Relaxed structures: BiFeO3

In BiFeO3, one O atom in 18 was replaced by N, F or P. All runs used one cell of 30 atoms, in which the atoms and the lattice relaxed.

P substituting for O in BiFeO3 (R3c), 1 in 18, spin-polarized, relaxed in r2SCAN:
30
Lattice="-5.6581 0.0468 -0.0808 2.8708 -4.8617 0.1787 0.2085 -0.3994 14.3257" pbc="T T T"
Bi -5.646 0.047 -0.078
O -3.893 -2.643 0.686
O -1.2 -2.031 0.725
O -3.109 -0.059 0.658
Fe 0.093 -3.174 1.634
Bi -2.748 -1.508 2.312
O 0.466 -1.63 3.049
O 1.268 -4.265 3.112
O -1.393 -3.621 3.078
Fe -2.756 -4.705 3.968
Bi 0.034 -3.099 4.686
O -3.057 -3.191 5.292
O -1.15 -1.046 5.262
O -4.114 -0.302 5.315
Fe -2.849 -1.47 6.086
Bi 2.763 -4.771 7.173
O -2.357 -0.568 7.822
P 1.182 -2.252 7.937
O -1.501 -3.299 8.249
Fe 0.074 -3.864 9.054
Bi -2.668 -2.17 9.759
O 1.781 -4.185 10.429
O -0.89 -4.808 10.543
O -0.162 -2.231 10.55
Fe 0.166 -0.467 11.245
Bi 0.164 -3.657 12.148
O -2.17 -3.695 12.722
O -4.238 -1.458 12.687
O -1.237 -0.863 12.727
Fe -2.606 -1.984 13.57

P substituting for O in BiFeO3 (R3c), 1 in 18, spin-polarized, relaxed in PBE:
30
Lattice="-5.6551 0.0044 -0.0374 2.8321 -4.9136 0.105 0.0957 -0.2488 14.3981" pbc="T T T"
Bi -2.807 -4.903 0.081
O -3.907 -2.696 0.719
O -1.197 -2.008 0.715
O -3.17 -0.028 0.67
Fe 0.064 -3.222 1.601
Bi -2.766 -1.54 2.35
O -1.479 -3.602 3.05
O 1.197 -4.311 3.087
O 0.468 -1.588 3.085
Fe -2.779 -4.743 3.955
Bi 0.023 -3.101 4.709
O -3.187 -3.186 5.284
O -1.2 -1.064 5.344
O -4.131 -0.262 5.396
Fe -2.907 -1.508 6.155
Bi 2.681 -4.84 7.161
P 1.076 -2.289 7.893
O -2.342 -0.602 7.888
O -1.529 -3.367 8.3
Fe 0.043 -3.868 9.066
Bi -2.71 -2.083 9.738
O 1.603 -4.104 10.357
O -1.003 -4.765 10.569
O -0.309 -2.048 10.564
Fe 0.057 -0.33 11.285
Bi 0.026 -3.566 12.166
O -2.298 -3.589 12.762
O -4.389 -1.37 12.787
O -1.409 -0.678 12.775
Fe -2.723 -1.869 13.629
